Computed properties of SnPtO4 (C2/m)

The starting structure is a calculated one from the Alexandria database (agm005799906).

VASP relaxed the cell in HSE06+D3, with PBE PAW potentials (O, Sn_d, Pt), a 520 eV cutoff, Gaussian smearing of 0.02 eV, 25% exact exchange screened at 0.2 1/Å, Pulay mixing, and energies, forces and stresses corrected to twice the k-points along each axis by r2SCAN's change. A copy was also relaxed with r2SCAN+D3(BJ) (our DFT code) and the machine-learned potential SevenNet-l3i5+D3(BJ).

Computing times, on virtual CPUs of a shared AMD EPYC server
Method | k-points | One run
HSE06+D3 (VASP) | 5×5×3 | not given
r2SCAN+D3(BJ) (our DFT code) | 8×8×5 | 34 s on 1 CPU
r2SCAN+rVV10 (VASP) | 8×8×5 | not given
OFR2 (VASP) | 8×8×5 | not given
sX-LDA (VASP) | 5×5×3 | not given
SevenNet-l3i5+D3(BJ) | n/a | under 1 s on 1 CPU
One run is the wall time to compute the 6-atom cell from scratch, at fixed geometry with those k-points, plus any analysis of its bands, orbitals and charges, which differs between methods. Semilocal runs correct the energies, forces and stresses of HSE06+D3 (VASP) and sX-LDA (VASP) for a coarse k-mesh, and a single run's time leaves them out.

Spin-orbit coupling is left out of the properties listed below, though the crystal holds Pt. HSE06+D3 (VASP): In tests on layered crystals, this functional mostly had a layer's own lattice within 1%, but put the layers 2 to 3% too far apart. The HSE06+D3 k-mesh is coarse, which can put its gap about 0.05 eV off.

Property | Method and value
Band gap (eV) | HSE06+D3 gives 3.86, r2SCAN+D3(BJ) gives 2.41
Formation energy (eV/atom) | r2SCAN+D3(BJ) gives −1.148, SevenNet-l3i5+D3(BJ) gives −0.985
Volume per atom (Å³) | HSE06+D3 gives 12.34, r2SCAN+D3(BJ) gives 12.12, SevenNet-l3i5+D3(BJ) gives 12.77
Bulk modulus (GPa) | SevenNet-l3i5+D3(BJ) gives 69
Harmonic-mean electron mass (m_e) | HSE06+D3 gives 0.947
Harmonic-mean hole mass (m_e) | r2SCAN+D3(BJ) gives 2.57

rVV10 in our DFT code disagrees on the bulk modulus, giving 89 GPa.

At 0 K, rVV10 in our DFT code finds no imaginary vibration at the zone centre.

The crystal is monoclinic, C2/m (No. 12), with a = 8.831 Å, b = 3.154 Å, c = 5.441 Å, β = 102.3°. Its sites are O 4i (0.112, 0, 0.363), 4i (0.392, 0, 0.119); Sn 2d (0, 1/2, 1/2); Pt 2a (0, 0, 0).